ZrTi2NiSi4 (Pm)

The starting structure is that of TiSi (Pnma), with 1/4 of the Ti replaced by Ni and 1/4 of the Ti replaced by Zr in one ordered arrangement.

PBE: plane-wave DFT (GPAW), gave the structure
PET-OMat-S: machine-learned potential, relaxed for itself

Computing times, on virtual CPUs of a shared server
Method | k-points | One run
PBE (GPAW) | 8×11×6 | 2.1 min on 8 CPUs
r2SCAN (Quantum ESPRESSO) | 8×11×6 | not given
PET-OMat-S | n/a | under 1 s on 1 CPU
One run is the wall time to compute the 8-atom cell from scratch, at fixed geometry with those k-points, plus any analysis of its bands, orbitals and charges, which differs between methods.

The density of states is a broadened average over interpolated bands, and can be 20% or more from the value at the Fermi level itself. The properties listed below are for a state with no moment on Ni. The k-mesh alone can make changes of about 3% in the density of states, so its trend here is hardly resolved.

The crystal is monoclinic (Pm). Its primitive cell in extended XYZ format, in Å:
8
Lattice="5.1299 0 -0.0032 0 -3.7104 0 0.7138 0 -6.2951" pbc="T T T"
Si 4.926 -1.855 -3.36
Si 1.19 0 -2.587
Si 1.655 0 -0.069
Si 3.283 -1.855 -0.379
Ti 3.707 0 -2.037
Ti 5.007 0 -5.2
Ni 0.463 -1.855 -0.895
Zr 2.431 -1.855 -4.372

Formation energy (eV/atom): PBE gives −0.582, PET-OMat-S gives −0.581
Volume per atom (Å³): PBE gives 14.98, PET-OMat-S gives 14.96
Bulk modulus (GPa): PET-OMat-S gives 140
Density of states at E_F (states/eV per atom): PBE gives 0.57

It has no band gap in PBE.

At 0 K, PET-OMat-S finds no imaginary vibration in a supercell of 64 atoms.